Relaxed structures from a DFT study of H on F's site in YOF (R-3m)

They can include metastable forms and reference structures, such as a clean host or a free molecule. Learned potentials proposed many of the starting structures, and made any amorphous part.

A periodic cell (F21HO22Y22, charge -1, net moment 1 μB), relaxed in DD-RSH-CAM:
66
Lattice="7.5924 -6.5752 0 -7.5924 -2.1917 6.2998 -1.8981 -7.6711 -6.2998" pbc="T T T"
F -0.001 -8.763 -5.61
Y 3.798 -13.155 -4.556
Y -1.912 -9.876 -4.568
Y 1.903 -9.847 -4.562
O 3.789 -10.962 -3.998
O 0.004 -10.948 -4.007
O -1.898 -7.674 -4.007
O 1.893 -7.675 -4
O 0.01 -13.144 -2.297
O -1.893 -9.866 -2.306
O 1.894 -9.866 -2.291
O 5.695 -9.879 -2.29
O -5.687 -9.849 -2.293
O -3.796 -6.573 -2.3
O -0.004 -6.571 -2.303
O 3.743 -6.604 -2.271
Y -1.896 -7.67 -1.752
Y 5.694 -7.624 -1.781
Y -0.004 -10.967 -1.742
Y 3.803 -10.953 -1.732
Y -3.795 -10.943 -1.742
Y -5.702 -7.666 -1.736
Y 1.885 -7.675 -1.738
Y 0.003 -4.377 -1.736
F -5.704 -12.053 -0.689
F -1.889 -12.059 -0.691
F 1.902 -12.054 -0.697
F -7.592 -8.762 -0.693
F -0.034 -8.753 -0.683
F 3.804 -8.771 -0.697
F -3.763 -8.745 -0.678
F -1.899 -5.514 -0.678
F 1.896 -5.471 -0.689
F -0.002 -2.19 -0.688
F -1.904 -14.261 0.684
F -3.808 -10.969 0.676
F 0.005 -10.961 0.668
F -5.706 -7.678 0.671
H -1.897 -7.67 0.726
F 1.911 -7.675 0.672
F 5.696 -7.668 0.684
F -3.799 -4.371 0.671
F 0.001 -4.369 0.676
F 3.808 -4.379 0.682
Y -1.901 -12.083 1.732
Y -7.576 -8.77 1.734
Y 3.794 -8.778 1.735
Y -5.721 -5.453 1.736
Y 1.925 -5.465 1.727
Y -3.723 -8.721 1.774
Y -0.073 -8.721 1.775
Y -1.9 -5.563 1.774
O -1.9 -9.958 2.269
O 1.905 -9.855 2.3
O -7.597 -6.583 2.293
O 3.806 -6.576 2.296
O -3.877 -6.526 2.267
O 0.081 -6.526 2.267
O -1.901 -3.28 2.298
O 0.05 -8.796 4.027
O -5.705 -5.482 4.004
O -1.898 -5.418 4.029
Y -3.756 -6.598 4.515
Y -0.042 -6.601 4.515
Y -5.681 -3.299 4.552
F -1.9 -7.673 5.638

A periodic cell (F21HO22Y22, charge -2), relaxed in DD-RSH-CAM:
66
Lattice="7.5924 -6.5752 0 -7.5924 -2.1917 6.2998 -1.8981 -7.6711 -6.2998" pbc="T T T"
F -0.007 -8.763 -5.594
Y -1.921 -9.882 -4.562
Y 3.798 -13.158 -4.532
Y 1.905 -9.842 -4.549
O 3.784 -10.967 -3.98
O 0.003 -10.941 -3.996
O -1.9 -7.675 -3.99
O 1.875 -7.686 -3.983
O 0.019 -13.139 -2.288
O -1.887 -9.861 -2.291
O 1.893 -9.876 -2.272
O 5.698 -9.891 -2.281
O -5.684 -9.84 -2.274
O -3.795 -6.572 -2.279
O -0.012 -6.568 -2.287
O 3.693 -6.635 -2.24
Y -0.009 -10.978 -1.726
Y -3.794 -10.924 -1.723
Y 3.814 -10.943 -1.71
Y -5.715 -7.664 -1.715
Y -1.895 -7.667 -1.734
Y 1.867 -7.685 -1.718
Y 0.007 -4.367 -1.717
F -1.883 -12.053 -0.672
F 1.906 -12.058 -0.685
F -5.711 -12.047 -0.662
F -7.585 -8.762 -0.671
F -0.041 -8.754 -0.669
F 3.807 -8.78 -0.681
F -3.755 -8.737 -0.662
F -1.898 -5.517 -0.663
F 1.886 -5.471 -0.667
F 0.001 -2.195 -0.667
F -1.91 -14.271 0.702
F -3.818 -10.979 0.685
F 0.014 -10.97 0.668
F -5.716 -7.683 0.675
H -1.896 -7.67 0.742
F 1.926 -7.677 0.677
F 5.699 -7.661 0.701
F -3.801 -4.363 0.672
F 0.003 -4.356 0.686
F 3.816 -4.377 0.701
Y -1.901 -12.105 1.741
Y -7.568 -8.773 1.742
Y 3.795 -8.784 1.743
Y 1.942 -5.456 1.733
Y -3.669 -8.691 1.814
Y -0.123 -8.691 1.815
Y -1.899 -5.621 1.812
Y -5.734 -5.439 1.75
O -1.898 -10.01 2.256
O 1.921 -9.856 2.315
O -7.597 -6.592 2.304
O 3.814 -6.577 2.311
O -3.919 -6.502 2.252
O 0.126 -6.5 2.255
O -1.902 -3.262 2.314
O -5.71 -5.486 4.014
O 0.099 -8.826 4.06
O -1.898 -5.36 4.062
Y -1.897 -9.751 4.493
Y -3.7 -6.633 4.488
Y -0.1 -6.636 4.489
Y -5.663 -3.317 4.566
F -1.902 -7.673 5.695

A periodic cell (F21HO22Y22, charge +1, net moment 1 μB), relaxed in DD-RSH-CAM:
66
Lattice="7.5924 -6.5752 0 -7.5924 -2.1917 6.2998 -1.8981 -7.6711 -6.2998" pbc="T T T"
F -0.001 -8.767 -5.618
Y 3.768 -13.127 -4.59
Y -1.887 -9.852 -4.594
Y 1.868 -9.876 -4.557
O -1.912 -7.652 -4.057
O -0.006 -10.982 -4.024
O 3.771 -10.932 -4.003
O 1.857 -7.699 -3.984
O -0.048 -13.167 -2.334
O -1.882 -9.851 -2.341
O 1.839 -9.858 -2.256
O 5.693 -9.88 -2.3
O -5.645 -9.821 -2.253
O -3.816 -6.563 -2.346
O -0.009 -6.557 -2.343
Y -1.907 -7.652 -1.863
Y -0.034 -10.98 -1.758
Y -5.711 -7.644 -1.76
Y 0.022 -4.385 -1.771
Y 3.77 -10.953 -1.746
Y -3.769 -10.926 -1.716
Y 1.863 -7.669 -1.719
Y 5.695 -7.676 -1.747
F -5.699 -12.061 -0.692
F 1.896 -12.086 -0.704
F -1.886 -12.018 -0.675
F -7.603 -8.755 -0.699
F 3.798 -8.773 -0.701
F 1.87 -5.493 -0.683
F 0.029 -2.209 -0.724
F -3.601 -8.659 -0.571
F -0.199 -8.633 -0.559
F -1.913 -5.657 -0.596
F -1.926 -14.218 0.667
F -3.829 -10.946 0.687
F 0.064 -10.939 0.684
F -5.692 -7.707 0.69
F 1.902 -7.715 0.693
F 5.696 -7.665 0.654
F -3.782 -4.37 0.684
F -0.032 -4.364 0.681
F 3.793 -4.397 0.657
H -1.896 -7.647 1.03
Y -1.904 -12.057 1.727
Y -7.603 -8.751 1.706
Y 3.82 -8.739 1.743
Y -5.663 -5.5 1.717
Y 1.876 -5.488 1.707
Y -3.89 -8.84 1.781
Y 0.105 -8.842 1.783
Y -1.895 -5.358 1.77
O -1.894 -9.81 2.243
O -3.701 -6.631 2.221
O -0.083 -6.629 2.22
O 1.968 -9.887 2.333
O -7.587 -6.555 2.267
O 3.773 -6.563 2.279
O -1.894 -3.236 2.31
O -3.829 -8.789 4.012
O 0.032 -8.794 4.007
O -5.648 -5.524 3.966
O -1.887 -5.436 4.009
Y -3.768 -6.588 4.545
Y -0.018 -6.598 4.542
Y -5.649 -3.305 4.581
F -1.897 -7.675 5.564
